Relaxed structures: CsHF2

Films of CsHF2 with (100) faces were cut to different thicknesses. Each has the bulk's composition, and bare surfaces. Indices refer to the conventional cell of the ordered crystal (I4/mcm). The in-plane lattice was held at the bulk's, and all atoms relaxed.

The (100) surface of CsHF2 (I4/mcm), 6.1 Å film, relaxed in PBEsol (GPAW):
16
Lattice="6.1066 0 0 0 7.7049 0 0 0 17.6769" pbc="T T F"
F 5.087 0 6.643
F 1.019 3.852 6.643
H 5.985 0 7.263
H 0.122 3.852 7.263
Cs 3.053 1.926 7.45
Cs 3.053 5.779 7.45
F 0.85 0 7.994
F 5.257 3.852 7.994
F 3.903 0 9.683
F 2.203 3.852 9.683
Cs 0 1.926 10.227
Cs 0 5.779 10.227
H 2.932 0 10.414
H 3.175 3.852 10.414
F 2.034 0 11.034
F 4.073 3.852 11.034

The (100) surface of CsHF2 (I4/mcm), 9.2 Å film, relaxed in PBEsol (GPAW):
24
Lattice="6.1066 0 0 0 7.7049 0 0 0 20.7302" pbc="T T F"
F 5.158 0 6.68
F 0.949 3.852 6.68
H 6.033 0 7.339
H 0.073 3.852 7.339
Cs 3.053 1.926 7.365
Cs 3.053 5.779 7.365
F 0.882 0 8.086
F 5.225 3.852 8.086
F 3.863 0 9.554
F 2.244 3.852 9.554
H 3.053 0 10.365
Cs 0 1.926 10.365
H 3.053 3.852 10.365
Cs 0 5.779 10.365
F 2.244 0 11.177
F 3.863 3.852 11.177
F 5.225 0 12.644
F 0.882 3.852 12.644
H 0.073 0 13.391
Cs 3.053 1.926 13.365
H 6.033 3.852 13.391
Cs 3.053 5.779 13.365
F 0.949 0 14.05
F 5.158 3.852 14.05

The (100) surface of CsHF2 (I4/mcm), 12.2 Å film, relaxed in PBEsol (GPAW):
32
Lattice="6.1066 0 0 0 7.7049 0 0 0 23.7834" pbc="T T F"
F 5.131 0 6.605
F 0.976 3.852 6.605
H 6.014 0 7.252
Cs 3.053 1.926 7.34
H 0.092 3.852 7.252
Cs 3.053 5.779 7.34
F 0.867 0 7.994
F 5.24 3.852 7.994
F 3.817 0 9.564
F 2.29 3.852 9.564
Cs 0 1.926 10.292
Cs 0 5.779 10.292
H 3.023 0 10.403
H 3.084 3.852 10.403
F 2.228 0 11.223
F 3.879 3.852 11.223
F 5.281 0 12.56
F 0.826 3.852 12.56
H 6.076 0 13.38
H 0.031 3.852 13.38
Cs 3.053 1.926 13.491
Cs 3.053 5.779 13.491
F 0.764 0 14.219
F 5.343 3.852 14.219
F 3.92 0 15.789
F 2.187 3.852 15.789
Cs 0 1.926 16.444
Cs 0 5.779 16.444
H 2.961 0 16.531
H 3.146 3.852 16.531
F 2.077 0 17.178
F 4.029 3.852 17.178

The (100) surface of CsHF2 (I4/mcm), 15.3 Å film, relaxed in PBEsol (GPAW):
40
Lattice="6.1066 0 0 0 7.7049 0 0 0 26.8367" pbc="T T F"
F 5.14 0 6.656
F 0.966 3.852 6.656
H 6.024 0 7.302
H 0.082 3.852 7.302
Cs 3.053 1.926 7.362
Cs 3.053 5.779 7.362
F 0.878 0 8.042
F 5.229 3.852 8.042
F 3.843 0 9.571
F 2.264 3.852 9.571
Cs 0 1.926 10.318
Cs 0 5.779 10.318
H 3.03 0 10.387
H 3.077 3.852 10.387
F 2.218 0 11.191
F 3.888 3.852 11.191
F 5.308 0 12.592
F 0.799 3.852 12.592
H 0 0 13.418
Cs 3.053 1.926 13.418
H 0 3.852 13.418
Cs 3.053 5.779 13.418
F 0.799 0 14.245
F 5.308 3.852 14.245
F 3.888 0 15.645
F 2.218 3.852 15.645
H 3.077 0 16.45
Cs 0 1.926 16.518
H 3.03 3.852 16.45
Cs 0 5.779 16.518
F 2.264 0 17.266
F 3.843 3.852 17.266
F 5.229 0 18.795
F 0.878 3.852 18.795
H 0.082 0 19.534
Cs 3.053 1.926 19.474
H 6.024 3.852 19.534
Cs 3.053 5.779 19.474
F 0.966 0 20.181
F 5.14 3.852 20.181
